Relaxed structures: InGaN2

One point defect at a time was put into InGaN2: N vacancy (next to 3 Ga and 1 In); N vacancy (next to 1 Ga and 3 In); Ga vacancy. The perfect cell has 28 atoms. Its lattice was held, and the atoms relaxed.

A neutral N vacancy (next to 1 Ga and 3 In) in InGaN2 (R3m), 28-atom cell, relaxed in PBEsol (Quantum ESPRESSO):
{"group": "R3", "cell": {"a": 8.855, "c": 16.527}, "sites": [["Ga", "3a", 0, 0, 0.7946], ["Ga", "9b", 0.0495, 0.8117, 0.4508], ["Ga", "9b", 0.1414, 0.4281, 0.7849], ["In", "3a", 0, 0, 0.2837], ["In", "9b", 0.054, 0.8124, 0.9529], ["In", "9b", 0.1597, 0.4505, 0.2858], ["N", "3a", 0, 0, 0.1525], ["N", "9b", 0.0474, 0.8103, 0.8204], ["N", "9b", 0.0559, 0.812, 0.3338], ["N", "9b", 0.1417, 0.4204, 0.6677], ["N", "9b", 0.1446, 0.4288, 0.1537]]}
